Relaxed structures: TaNb3As2P2

The amount of S in TaNb3As2P2 was varied, by putting it in place of one P atom (next to 6 Nb) in cells of 32 and 16 atoms. In each cell the atoms and the lattice relaxed.

TaNb3As2P2 (Pmm2), relaxed in r2SCAN (VASP):
{"group": "Pmm2", "cell": {"a": 3.377, "b": 3.41, "c": 11.605}, "sites": [["As", "1b", 0, 0.5, 0.667], ["As", "1c", 0.5, 0, 0.1674], ["Nb", "1a", 0, 0, 0.4953], ["Nb", "1c", 0.5, 0, 0.7543], ["Nb", "1d", 0.5, 0.5, 0.996], ["P", "1a", 0, 0, 0.9173], ["P", "1d", 0.5, 0.5, 0.417], ["Ta", "1b", 0, 0.5, 0.2552]]}

TaNb3As2P2 (Pmm2), relaxed in PBEsol (VASP):
{"group": "Pmm2", "cell": {"a": 3.358, "b": 3.394, "c": 11.456}, "sites": [["As", "1b", 0, 0.5, 0.6673], ["As", "1c", 0.5, 0, 0.1672], ["Nb", "1a", 0, 0, 0.4952], ["Nb", "1c", 0.5, 0, 0.7541], ["Nb", "1d", 0.5, 0.5, 0.9954], ["P", "1a", 0, 0, 0.9176], ["P", "1d", 0.5, 0.5, 0.4178], ["Ta", "1b", 0, 0.5, 0.2549]]}

S substituting for P (next to 6 Nb) in TaNb3As2P2 (Pmm2), 12.5% S, relaxed in r2SCAN (VASP):
{"group": "Fmm2", "cell": {"a": 6.825, "b": 13.479, "c": 23.202}, "sites": [["As", "8b", 0.25, 0.25, 0.1666], ["As", "8c", 0, 0.1252, 0.4163], ["As", "8c", 0, 0.1252, 0.9161], ["As", "8d", 0.2498, 0, 0.1667], ["Nb", "4a", 0, 0, 0.2527], ["Nb", "4a", 0, 0, 0.7526], ["Nb", "8c", 0, 0.125, 0.6226], ["Nb", "8c", 0, 0.1253, 0.1225], ["Nb", "8c", 0, 0.2499, 0.7526], ["Nb", "16e", 0.2496, 0.1254, 0.502], ["P", "4a", 0, 0, 0.5411], ["P", "8c", 0, 0.2496, 0.5411], ["P", "16e", 0.25, 0.125, 0.2916], ["S", "4a", 0, 0, 0.0412], ["Ta", "8b", 0.25, 0.25, 0.3724], ["Ta", "8d", 0.2499, 0, 0.8725]]}

S substituting for P (next to 6 Nb) in TaNb3As2P2 (Pmm2), 12.5% S, relaxed in PBEsol (VASP):
{"group": "Fmm2", "cell": {"a": 6.791, "b": 13.4, "c": 22.917}, "sites": [["As", "8b", 0.25, 0.25, 0.3337], ["As", "8c", 0, 0.1251, 0.5835], ["As", "8c", 0, 0.1252, 0.0839], ["As", "8d", 0.25, 0, 0.8334], ["Nb", "4a", 0, 0, 0.2473], ["Nb", "4a", 0, 0, 0.7473], ["Nb", "8c", 0, 0.1249, 0.8775], ["Nb", "8c", 0, 0.125, 0.3772], ["Nb", "8c", 0, 0.2499, 0.2474], ["Nb", "16e", 0.2495, 0.125, 0.9977], ["P", "4a", 0, 0, 0.4589], ["P", "8c", 0, 0.2495, 0.459], ["P", "16e", 0.2499, 0.125, 0.7088], ["S", "4a", 0, 0, 0.9588], ["Ta", "8b", 0.25, 0.25, 0.1274], ["Ta", "8d", 0.2499, 0, 0.6274]]}

S substituting for P (next to 6 Nb) in TaNb3As2P2 (Pmm2), 25% S, relaxed in r2SCAN (VASP):
16
Lattice="-3.4125 3.3664 0 3.4125 3.3664 0 0 -3.3664 -11.5975" pbc="T T T"
Nb -1.706 1.683 -11.546
Nb 1.706 1.683 -11.546
P 0 0 -10.644
S 0 3.366 -10.647
Nb 0 -1.679 -8.762
Nb 0 1.679 -8.762
As -1.706 0 -7.73
As 1.706 0 -7.73
Nb 0 0 -5.736
Nb 0 3.366 -5.73
P -1.706 1.683 -4.834
P 1.706 1.683 -4.834
Ta -1.71 3.366 -2.959
Ta 1.71 3.366 -2.959
As 0 1.687 -1.946
As 0 5.046 -1.946

S substituting for P (next to 6 Nb) in TaNb3As2P2 (Pmm2), 25% S, relaxed in PBEsol (VASP):
16
Lattice="-3.3945 3.3459 0 3.3945 3.3459 0 0 -3.3459 -11.4581" pbc="T T T"
Nb -1.697 1.673 -11.399
Nb 1.697 1.673 -11.399
P 0 0 -10.516
S 0 3.346 -10.52
Nb 0 -1.677 -8.657
Nb 0 1.677 -8.657
As -1.694 0 -7.641
As 1.694 0 -7.641
Nb 0 0 -5.667
Nb 0 3.346 -5.662
P -1.697 1.673 -4.785
P 1.697 1.673 -4.785
Ta -1.701 3.346 -2.92
Ta 1.701 3.346 -2.92
As 0 1.678 -1.92
As 0 5.014 -1.92
